Crystal record: YFe2SiP (I4mm)

The starting structure is a calculated one from the Open Quantum Materials Database.

How was it computed?
The geometry is from r2SCAN (our DFT code, 500 eV cutoff) under symmetry constraints. Values from the hybrid HSE06 (our DFT code) and PBEsol (our DFT code) follow a separate relaxation.

Computing times, on virtual CPUs of a shared AMD EPYC server
Method | k-points | One run
r2SCAN (our DFT code) | 10×10×10 | 60 s on 1 CPU
r2SCAN (VASP) | 10×10×10 | not given
PBEsol (our DFT code) | 10×10×10 | 30 s on 1 CPU
r2SCAN+SOC (VASP) | 10×10×10 | not given
r2SCAN+rVV10 (our DFT code) | 10×10×10 | 30 s on 1 CPU
TM (VASP) | 10×10×10 | not given
HISS (our DFT code) | 8×8×8 | 64 s on 4 CPUs
HSE06 (our DFT code) | 8×8×8 | 44 s on 4 CPUs
RPA@r2SCAN (VASP) | n/a | not given
PBEsol+DMFT (w2dynamics) | 12×12×12 | not given
One run is the wall time to compute the 5-atom cell from scratch, at fixed geometry with those k-points, plus any analysis of its bands, orbitals and charges, which differs between methods. The RPA's time for a cell covers about twenty starts of its program, on the primitive cell and several k-meshes, which count as one run. DMFT's k-points and times are for primitive cells, which can have fewer atoms, and one run covers its bands and all the iterations of its loop.

The properties listed below are for a state with no moment on Fe. The formation energy's elemental references include orthorhombic P. HSE06 tends to make a metal's bands too wide and its moments too large, so a GGA is often nearer to measurement. The density of states is a broadened average over interpolated bands, and can be 20% or more from the value at the Fermi level itself.

Where are the atoms?
The crystal is tetragonal (I4mm). Its primitive cell in extended XYZ format, in Å:
5
Lattice="-3.8712 0 0 0 3.8712 0 1.9356 -1.9356 -4.7145" pbc="T T T"
Si -1.936 1.936 -1.267
P 0 0 -3.435
Fe -1.936 0 -2.399
Fe 0 1.936 -2.399
Y -1.936 1.936 -4.708

What is known of its stability?
At 0 K, r2SCAN finds no imaginary vibration at the zone centre. The RPA's numerical error is about 5 meV per atom in a crystal with a clear gap and 15 in one without, or at times three times that, so it doesn't resolve smaller differences. Its formation energies count from magnetic elements whose own energies can be 0.1 to 0.2 eV per atom off. In RPA@r2SCAN (VASP), at the r2SCAN geometry, this crystal's formation energy from the elements is −0.820 eV/atom.

What does the calculation predict?
Property | r2SCAN | HSE06 | PBEsol
Formation energy (eV/atom) | −0.738 | −0.460 | −0.995
Volume per atom (Å³) | 14.13 | 13.92 | 13.87
Bulk modulus (GPa) | n/a | n/a | 168
Density of states at E_F (states/eV per atom) | 0.48 | 0.30 | 0.55
Shear modulus (GPa) | n/a | n/a | 114
Debye temperature from elasticity (K) | n/a | n/a | 587

It has no band gap in r2SCAN, and the states at the Fermi level are mainly Fe d. It has none in HISS or HSE06 either. The machine-learned potential MACE-MPA-0 disagrees on the shear modulus, giving 85 GPa. Dynamical mean-field theory (PBEsol+DMFT in w2dynamics; U = 6.6 eV and J = 0.82 eV on Fe d; a static U of 2 eV on P p) describes the paramagnet at 600 K. Such results depend on U and J, and some true Mott insulators stay metals. The paramagnet is a Fermi liquid. It has a mass enhancement of 1.3 and no large unscreened d moment.